Relaxed structures: Al3GaBP5

A uniaxial stress strained Al3GaBP5 along [001]. Positive strain is tensile. Indices refer to the conventional cell of the ordered crystal (Cm). The atoms and the rest of the lattice relaxed, so that the only stress is the imposed one.

Al3GaBP5 (Cm), relaxed in HSE06 (VASP):
{"group": "Cm", "cell": {"a": 19.481, "b": 3.707, "c": 5.308, "beta": 105.75}, "sites": [["Al", "2a", 0.0057, 0.5, 0.5095], ["Al", "2a", 0.1074, 0, 0.1034], ["Al", "2a", 0.3941, 0.5, 0.8989], ["B", "2a", 0.2005, 0.5, 0.6858], ["Ga", "2a", 0.292, 0, 0.2889], ["P", "2a", 0.0002, 0, 0.7683], ["P", "2a", 0.1138, 0.5, 0.3818], ["P", "2a", 0.2, 0, 0.8913], ["P", "2a", 0.2867, 0.5, 0.5547], ["P", "2a", 0.3995, 0, 0.1675]]}

Al3GaBP5 (Cm), -2% uniaxial strain along [001], relaxed in HSE06 (VASP):
{"group": "Cm", "cell": {"a": 19.571, "b": 3.729, "c": 5.202, "beta": 105.35}, "sites": [["Al", "2a", 0.0059, 0.5, 0.5091], ["Al", "2a", 0.1072, 0, 0.103], ["Al", "2a", 0.3939, 0.5, 0.8982], ["B", "2a", 0.2005, 0.5, 0.6861], ["Ga", "2a", 0.2922, 0, 0.2891], ["P", "2a", 0.0001, 0, 0.7687], ["P", "2a", 0.114, 0.5, 0.3818], ["P", "2a", 0.2, 0, 0.8917], ["P", "2a", 0.2865, 0.5, 0.5545], ["P", "2a", 0.3995, 0, 0.1678]]}

Al3GaBP5 (Cm), -2% uniaxial strain along [001], relaxed in PBEsol (VASP):
{"group": "Cm", "cell": {"a": 19.575, "b": 3.724, "c": 5.193, "beta": 105.31}, "sites": [["Al", "2a", 0.0061, 0.5, 0.5087], ["Al", "2a", 0.1076, 0, 0.103], ["Al", "2a", 0.3935, 0.5, 0.8975], ["B", "2a", 0.2007, 0.5, 0.6868], ["Ga", "2a", 0.2918, 0, 0.2884], ["P", "2a", 0.0001, 0, 0.7701], ["P", "2a", 0.1145, 0.5, 0.3832], ["P", "2a", 0.2004, 0, 0.8902], ["P", "2a", 0.2862, 0.5, 0.5531], ["P", "2a", 0.3991, 0, 0.1691]]}

Al3GaBP5 (Cm), -2% uniaxial strain along [001], relaxed in r2SCAN (VASP):
{"group": "Cm", "cell": {"a": 19.577, "b": 3.739, "c": 5.201, "beta": 105.33}, "sites": [["Al", "2a", 0.0056, 0.5, 0.5091], ["Al", "2a", 0.1071, 0, 0.1032], ["Al", "2a", 0.394, 0.5, 0.8987], ["B", "2a", 0.2006, 0.5, 0.6853], ["Ga", "2a", 0.2923, 0, 0.2895], ["P", "2a", 0.0001, 0, 0.7683], ["P", "2a", 0.1137, 0.5, 0.3811], ["P", "2a", 0.2002, 0, 0.8934], ["P", "2a", 0.2869, 0.5, 0.5541], ["P", "2a", 0.3994, 0, 0.1672]]}

Al3GaBP5 (Cm), -1% uniaxial strain along [001], relaxed in HSE06 (VASP):
{"group": "Cm", "cell": {"a": 19.525, "b": 3.718, "c": 5.255, "beta": 105.55}, "sites": [["Al", "2a", 0.0058, 0.5, 0.5093], ["Al", "2a", 0.1073, 0, 0.1032], ["Al", "2a", 0.394, 0.5, 0.8986], ["B", "2a", 0.2005, 0.5, 0.6859], ["Ga", "2a", 0.2921, 0, 0.289], ["P", "2a", 0.0002, 0, 0.7685], ["P", "2a", 0.1139, 0.5, 0.3818], ["P", "2a", 0.2, 0, 0.8915], ["P", "2a", 0.2866, 0.5, 0.5546], ["P", "2a", 0.3995, 0, 0.1676]]}

Al3GaBP5 (Cm), -1% uniaxial strain along [001], relaxed in PBEsol (VASP):
{"group": "Cm", "cell": {"a": 19.527, "b": 3.712, "c": 5.246, "beta": 105.51}, "sites": [["Al", "2a", 0.006, 0.5, 0.5089], ["Al", "2a", 0.1077, 0, 0.1032], ["Al", "2a", 0.3936, 0.5, 0.8978], ["B", "2a", 0.2007, 0.5, 0.6866], ["Ga", "2a", 0.2917, 0, 0.2882], ["P", "2a", 0.0001, 0, 0.7699], ["P", "2a", 0.1144, 0.5, 0.3832], ["P", "2a", 0.2004, 0, 0.89], ["P", "2a", 0.2863, 0.5, 0.5531], ["P", "2a", 0.3991, 0, 0.1689]]}

Al3GaBP5 (Cm), -1% uniaxial strain along [001], relaxed in r2SCAN (VASP):
{"group": "Cm", "cell": {"a": 19.532, "b": 3.727, "c": 5.254, "beta": 105.53}, "sites": [["Al", "2a", 0.0056, 0.5, 0.5093], ["Al", "2a", 0.1072, 0, 0.1034], ["Al", "2a", 0.3941, 0.5, 0.899], ["B", "2a", 0.2006, 0.5, 0.6852], ["Ga", "2a", 0.2922, 0, 0.2893], ["P", "2a", 0.0002, 0, 0.7681], ["P", "2a", 0.1136, 0.5, 0.3812], ["P", "2a", 0.2001, 0, 0.8932], ["P", "2a", 0.287, 0.5, 0.5541], ["P", "2a", 0.3994, 0, 0.1671]]}

Al3GaBP5 (Cm), +1% uniaxial strain along [001], relaxed in HSE06 (VASP):
{"group": "Cm", "cell": {"a": 19.439, "b": 3.697, "c": 5.361, "beta": 105.95}, "sites": [["Al", "2a", 0.0057, 0.5, 0.5097], ["Al", "2a", 0.1075, 0, 0.1035], ["Al", "2a", 0.3942, 0.5, 0.8992], ["B", "2a", 0.2005, 0.5, 0.6856], ["Ga", "2a", 0.292, 0, 0.2889], ["P", "2a", 0.0002, 0, 0.7681], ["P", "2a", 0.1138, 0.5, 0.3818], ["P", "2a", 0.1999, 0, 0.891], ["P", "2a", 0.2868, 0.5, 0.5548], ["P", "2a", 0.3995, 0, 0.1674]]}

Al3GaBP5 (Cm), +1% uniaxial strain along [001], relaxed in PBEsol (VASP):
{"group": "Cm", "cell": {"a": 19.435, "b": 3.69, "c": 5.352, "beta": 105.92}, "sites": [["Al", "2a", 0.0058, 0.5, 0.5094], ["Al", "2a", 0.1079, 0, 0.1036], ["Al", "2a", 0.3938, 0.5, 0.8986], ["B", "2a", 0.2007, 0.5, 0.6862], ["Ga", "2a", 0.2915, 0, 0.288], ["P", "2a", 0.0002, 0, 0.7696], ["P", "2a", 0.1142, 0.5, 0.3831], ["P", "2a", 0.2003, 0, 0.8896], ["P", "2a", 0.2865, 0.5, 0.5533], ["P", "2a", 0.3991, 0, 0.1686]]}

Al3GaBP5 (Cm), +1% uniaxial strain along [001], relaxed in r2SCAN (VASP):
{"group": "Cm", "cell": {"a": 19.448, "b": 3.705, "c": 5.36, "beta": 105.92}, "sites": [["Al", "2a", 0.0054, 0.5, 0.5097], ["Al", "2a", 0.1073, 0, 0.1037], ["Al", "2a", 0.3943, 0.5, 0.8996], ["B", "2a", 0.2006, 0.5, 0.6849], ["Ga", "2a", 0.2921, 0, 0.2891], ["P", "2a", 0.0002, 0, 0.7678], ["P", "2a", 0.1134, 0.5, 0.3812], ["P", "2a", 0.2, 0, 0.8928], ["P", "2a", 0.2871, 0.5, 0.5544], ["P", "2a", 0.3995, 0, 0.1669]]}

Al3GaBP5 (Cm), +2% uniaxial strain along [001], relaxed in HSE06 (VASP):
{"group": "Cm", "cell": {"a": 19.399, "b": 3.686, "c": 5.414, "beta": 106.15}, "sites": [["Al", "2a", 0.0056, 0.5, 0.5099], ["Al", "2a", 0.1076, 0, 0.1036], ["Al", "2a", 0.3943, 0.5, 0.8996], ["B", "2a", 0.2005, 0.5, 0.6853], ["Ga", "2a", 0.2919, 0, 0.2888], ["P", "2a", 0.0002, 0, 0.768], ["P", "2a", 0.1137, 0.5, 0.3818], ["P", "2a", 0.1999, 0, 0.8907], ["P", "2a", 0.2869, 0.5, 0.5549], ["P", "2a", 0.3996, 0, 0.1673]]}

Al3GaBP5 (Cm), +2% uniaxial strain along [001], relaxed in PBEsol (VASP):
{"group": "Cm", "cell": {"a": 19.392, "b": 3.68, "c": 5.405, "beta": 106.12}, "sites": [["Al", "2a", 0.0057, 0.5, 0.5097], ["Al", "2a", 0.108, 0, 0.1037], ["Al", "2a", 0.3939, 0.5, 0.899], ["B", "2a", 0.2007, 0.5, 0.686], ["Ga", "2a", 0.2915, 0, 0.2879], ["P", "2a", 0.0002, 0, 0.7694], ["P", "2a", 0.1141, 0.5, 0.3831], ["P", "2a", 0.2002, 0, 0.8893], ["P", "2a", 0.2866, 0.5, 0.5534], ["P", "2a", 0.3991, 0, 0.1685]]}

Al3GaBP5 (Cm), +2% uniaxial strain along [001], relaxed in r2SCAN (VASP):
{"group": "Cm", "cell": {"a": 19.409, "b": 3.695, "c": 5.413, "beta": 106.12}, "sites": [["Al", "2a", 0.1056, 0, 0.1], ["Al", "2a", 0.3926, 0.5, 0.8963], ["Al", "2a", 0.4947, 0, 0.4901], ["B", "2a", 0.2994, 0, 0.3154], ["Ga", "2a", 0.2079, 0.5, 0.7109], ["P", "2a", 0.1005, 0.5, 0.8332], ["P", "2a", 0.2128, 0, 0.4455], ["P", "2a", 0.3, 0.5, 0.1075], ["P", "2a", 0.3867, 0, 0.6188], ["P", "2a", 0.4998, 0.5, 0.2324]]}

Al3GaBP5 (Cm), +2% uniaxial strain along [001], other dimensions held, relaxed in HSE06 (VASP):
{"group": "Cm", "cell": {"a": 19.51, "b": 3.707, "c": 5.414, "beta": 106.05}, "sites": [["Al", "2a", 0.1057, 0, 0.1002], ["Al", "2a", 0.3925, 0.5, 0.8964], ["Al", "2a", 0.4945, 0, 0.4899], ["B", "2a", 0.2996, 0, 0.3153], ["Ga", "2a", 0.208, 0.5, 0.7111], ["P", "2a", 0.1004, 0.5, 0.8328], ["P", "2a", 0.2132, 0, 0.4451], ["P", "2a", 0.3001, 0.5, 0.1089], ["P", "2a", 0.3863, 0, 0.6182], ["P", "2a", 0.4998, 0.5, 0.232]]}

Al3GaBP5 (Cm), +2% uniaxial strain along [001], other dimensions held, relaxed in PBEsol (VASP):
{"group": "Cm", "cell": {"a": 19.509, "b": 3.701, "c": 5.405, "beta": 106.01}, "sites": [["Al", "2a", 0.0057, 0.5, 0.5098], ["Al", "2a", 0.108, 0, 0.1037], ["Al", "2a", 0.3939, 0.5, 0.8991], ["B", "2a", 0.2007, 0.5, 0.6853], ["Ga", "2a", 0.2915, 0, 0.2881], ["P", "2a", 0.0002, 0, 0.7694], ["P", "2a", 0.1141, 0.5, 0.3831], ["P", "2a", 0.2002, 0, 0.8897], ["P", "2a", 0.2865, 0.5, 0.5535], ["P", "2a", 0.3991, 0, 0.1684]]}

Al3GaBP5 (Cm), +2% uniaxial strain along [001], other dimensions held, relaxed in r2SCAN (VASP):
{"group": "Cm", "cell": {"a": 19.519, "b": 3.716, "c": 5.413, "beta": 106.02}, "sites": [["Al", "2a", 0.0053, 0.5, 0.5101], ["Al", "2a", 0.1074, 0, 0.1037], ["Al", "2a", 0.3944, 0.5, 0.9002], ["B", "2a", 0.2005, 0.5, 0.6839], ["Ga", "2a", 0.2922, 0, 0.2892], ["P", "2a", 0.0002, 0, 0.7676], ["P", "2a", 0.1133, 0.5, 0.3811], ["P", "2a", 0.2, 0, 0.8929], ["P", "2a", 0.2872, 0.5, 0.5546], ["P", "2a", 0.3995, 0, 0.1667]]}
